Relaxed structures: AsSeBr

In AsSeBr, a fraction x of the Se atoms was replaced by S. Every composition used one cell of 12 atoms with 4 of these sites, and the atoms and the lattice relaxed.

As4Se3SBr4 (Cm), relaxed in LDA (GPAW):
{"group": "Cm", "cell": {"a": 12.127, "b": 7.407, "c": 8.799, "beta": 132.39}, "sites": [["As", "2a", 0.2337, 0.5, 0.2231], ["As", "2a", 0.238, 0, 0.2286], ["As", "4b", 0.016, 0.2525, 0.7735], ["Br", "2a", 0.2844, 0, 0.5957], ["Br", "2a", 0.289, 0.5, 0.5983], ["Br", "4b", 0.4666, 0.2493, 0.4027], ["S", "2a", 0.1979, 0.5, 0.921], ["Se", "2a", 0.2116, 0, 0.9199], ["Se", "4b", 0.0402, 0.2487, 0.0806]]}

As2SeSBr2 (Pm), relaxed in LDA (GPAW):
{"group": "Pm", "cell": {"a": 6.053, "b": 3.685, "c": 6.47, "beta": 91.12}, "sites": [["As", "1a", 0.0014, 0, 0.2239], ["As", "1b", 0.9897, 0.5, 0.775], ["Br", "1a", 0.2714, 0, 0.5987], ["Br", "1b", 0.7151, 0.5, 0.4005], ["S", "1a", 0.7714, 0, 0.9223], ["Se", "1b", 0.251, 0.5, 0.0796]]}

As4SeS3Br4 (Cm), relaxed in LDA (GPAW):
{"group": "Cm", "cell": {"a": 12.118, "b": 7.329, "c": 8.733, "beta": 132.55}, "sites": [["As", "2a", 0.2315, 0.5, 0.2214], ["As", "2a", 0.2356, 0, 0.2263], ["As", "4b", 0.0146, 0.2522, 0.7769], ["Br", "2a", 0.2819, 0, 0.5995], ["Br", "2a", 0.2869, 0.5, 0.6046], ["Br", "4b", 0.4624, 0.2492, 0.3983], ["S", "2a", 0.1982, 0.5, 0.9212], ["S", "4b", 0.0501, 0.2493, 0.0786], ["Se", "2a", 0.2115, 0, 0.9193]]}

AsSBr (P21/m), relaxed in LDA (GPAW):
{"group": "P2_1/m", "cell": {"a": 6.054, "b": 3.646, "c": 6.399, "beta": 91.67}, "sites": [["As", "2e", 0.0036, 0.25, 0.2224], ["Br", "2e", 0.2819, 0.25, 0.6055], ["S", "2e", 0.2285, 0.75, 0.0795]]}
